Relaxed structures: CaPtGa

Films of CaPtGa with (11-20) faces were cut to different thicknesses. Each has the bulk's composition, and bare surfaces. The in-plane lattice was held at the bulk's, and all atoms relaxed.

CaPtGa (P-6m2), relaxed in PBEsol:
{"group": "P-6m2", "cell": {"a": 4.296, "c": 3.895}, "sites": [["Ca", "1a", 0, 0, 0], ["Ga", "1f", "2/3", "1/3", 0.5], ["Pt", "1d", "1/3", "2/3", 0.5]]}

The (11-20) surface of CaPtGa (P-6m2), 4.3 Å film, relaxed in r2SCAN:
6
Lattice="4.0721 0 0 0 7.414 0 0 0 15.1394" pbc="T T F"
Ga 2.036 6.764 5.973
Ca 0 3.12 6.58
Pt 2.036 1.237 7.531
Pt 2.036 4.944 7.609
Ca 0 6.827 8.559
Ga 2.036 3.057 9.167

The (11-20) surface of CaPtGa (P-6m2), 4.3 Å film, relaxed in PBEsol:
6
Lattice="3.8953 0 0 0 7.4416 0 0 0 15.1394" pbc="T T F"
Ga 1.948 6.785 5.972
Ca 0 3.136 6.546
Pt 1.948 1.242 7.524
Pt 1.948 4.963 7.615
Ca 0 6.857 8.594
Ga 1.948 3.064 9.168

The (11-20) surface of CaPtGa (P-6m2), 6.4 Å film, relaxed in r2SCAN:
9
Lattice="4.0721 0 0 0 7.414 0 0 0 17.2789" pbc="T T F"
Ga 2.036 6.207 6.488
Ca 0 3.578 6.579
Pt 2.036 1.225 6.665
Ca 0 0.092 8.639
Ga 2.036 2.561 8.639
Pt 2.036 4.983 8.639
Pt 2.036 1.225 10.614
Ca 0 3.578 10.7
Ga 2.036 6.207 10.791

The (11-20) surface of CaPtGa (P-6m2), 6.4 Å film, relaxed in PBEsol:
9
Lattice="3.8953 0 0 0 7.4416 0 0 0 17.2789" pbc="T T F"
Ga 1.948 6.239 6.475
Pt 1.948 1.234 6.647
Ca 0 3.582 6.552
Ca 0 0.102 8.639
Ga 1.948 2.561 8.639
Pt 1.948 4.995 8.639
Pt 1.948 1.234 10.632
Ca 0 3.582 10.727
Ga 1.948 6.239 10.804

The (11-20) surface of CaPtGa (P-6m2), 8.6 Å film, relaxed in r2SCAN:
12
Lattice="4.0721 0 0 0 7.414 0 0 0 19.4183" pbc="T T F"
Ga 2.036 6.277 6.325
Ca 0 3.528 6.671
Pt 2.036 1.261 6.786
Pt 2.036 4.944 8.397
Ca 0 0.032 8.545
Ga 2.036 2.493 8.871
Ga 2.036 6.2 10.548
Ca 0 3.739 10.873
Pt 2.036 1.237 11.022
Pt 2.036 4.968 12.632
Ca 0 7.235 12.747
Ga 2.036 2.57 13.093

The (11-20) surface of CaPtGa (P-6m2), 8.6 Å film, relaxed in PBEsol:
12
Lattice="3.8953 0 0 0 7.4416 0 0 0 19.4183" pbc="T T F"
Ga 1.948 6.288 6.324
Ca 0 3.536 6.633
Pt 1.948 1.25 6.772
Pt 1.948 4.972 8.417
Ca 0 0.048 8.57
Ga 1.948 2.51 8.842
Ga 1.948 6.231 10.577
Ca 0 3.769 10.848
Pt 1.948 1.251 11.001
Pt 1.948 4.971 12.647
Ca 0 7.257 12.785
Ga 1.948 2.567 13.095

The (11-20) surface of CaPtGa (P-6m2), 10.7 Å film, relaxed in r2SCAN:
15
Lattice="4.0721 0 0 0 7.414 0 0 0 21.5577" pbc="T T F"
Ga 2.036 6.186 6.431
Ca 0 3.526 6.58
Pt 2.036 1.214 6.67
Ca 0 0.052 8.612
Pt 2.036 4.97 8.589
Ga 2.036 2.512 8.683
Pt 2.036 1.275 10.779
Ca 0 3.776 10.779
Ga 2.036 6.221 10.779
Ca 0 0.052 12.946
Ga 2.036 2.512 12.875
Pt 2.036 4.97 12.969
Pt 2.036 1.214 14.888
Ca 0 3.526 14.977
Ga 2.036 6.186 15.126

The (11-20) surface of CaPtGa (P-6m2), 10.7 Å film, relaxed in PBEsol:
15
Lattice="3.8953 0 0 0 7.4416 0 0 0 21.5577" pbc="T T F"
Ga 1.948 6.205 6.41
Ca 0 3.526 6.544
Pt 1.948 1.203 6.683
Ca 0 0.054 8.62
Pt 1.948 4.991 8.583
Ga 1.948 2.531 8.684
Pt 1.948 1.288 10.779
Ca 0 3.811 10.779
Ga 1.948 6.252 10.779
Ca 0 0.054 12.938
Ga 1.948 2.531 12.873
Pt 1.948 4.991 12.974
Pt 1.948 1.203 14.875
Ca 0 3.526 15.013
Ga 1.948 6.205 15.147
